Ti3PtCo2 (P4/mmm)

Ti3PtCo2 was built from Ti3IrCo2 (P4/mmm) by replacing Ir by Pt.

PBEsol: plane-wave DFT (our DFT code), gave the structure
PET-OMat-S: machine-learned potential, relaxed for itself
r2SCAN: meta-GGA DFT (our DFT code), relaxed for itself
MVS: meta-GGA DFT (VASP), at the PBEsol geometry

Computing times, on virtual CPUs of a shared AMD EPYC server
Method | k-points | One run
PBEsol (our DFT code) | 12×12×4 | 50 s on 1 CPU
r2SCAN (our DFT code) | 12×12×4 | 59 s on 1 CPU
MVS (VASP) | 12×12×4 | not given
PET-OMat-S | n/a | under 1 s on 1 CPU
PBEsol+DMFT (w2dynamics) | 18×18×6 | not given
One run is the wall time to compute the 6-atom cell from scratch, at fixed geometry with those k-points, plus any analysis of its bands, orbitals and charges, which differs between methods. DMFT's k-points and times are for primitive cells, which can have fewer atoms, and one run covers its bands and all the iterations of its loop.

MVS is the meta-GGA “made very simple”, a forerunner of SCAN. The density of states is a broadened average over interpolated bands, and can be 20% or more from the value at the Fermi level itself. Bulk Ti3PtCo2 was computed with parallel spins. At its relaxed geometry under PBEsol, one antiparallel start ends within 15 meV per magnetic atom, so the true order is left open.

Property | Method and value
Formation energy (eV/atom) | PBEsol gives −0.568, PET-OMat-S gives −0.550
Spin moment per atom (μB) | PBEsol gives 0.17, r2SCAN gives 0.28, MVS gives 0.30
Volume per atom (Å³) | PBEsol gives 13.44, PET-OMat-S gives 13.94
Bulk modulus (GPa) | PBEsol gives 196, PET-OMat-S gives 171
Density of states at E_F (states/eV per atom) | PBEsol gives 1.10, r2SCAN gives 0.80, MVS gives 0.73
Shear modulus (GPa) | PBEsol gives 59, PET-OMat-S gives 52
Debye temperature from elasticity (K) | PBEsol gives 355, PET-OMat-S gives 333

It has no band gap in PBEsol, and the states at the Fermi level are mainly Ti d and Co d. LDA in the program Quantum ESPRESSO disagrees on the spin moment per atom, giving 0.00 μB. The hybrid HSE06 in our DFT code has no result, as its electronic state failed the program's own checks. Dynamical mean-field theory (PBEsol+DMFT in w2dynamics; U = 7.3 eV and J = 0.88 eV on Co d; U = 3.7 eV and J = 0.57 eV on Ti d) describes the paramagnet at 600 K. Such results depend on U and J. The paramagnet is a Fermi liquid. It has a mass enhancement of 1.4 and no large unscreened d moment.

At 0 K, PBEsol finds no imaginary vibration at the zone centre.

The crystal is tetragonal, P4/mmm (No. 123), with a = 2.835 Å, c = 10.036 Å. Its sites are Ti 1a (0, 0, 0), 2g (0, 0, 0.3097); Co 2h (1/2, 1/2, 0.1480); Pt 1d (1/2, 1/2, 1/2).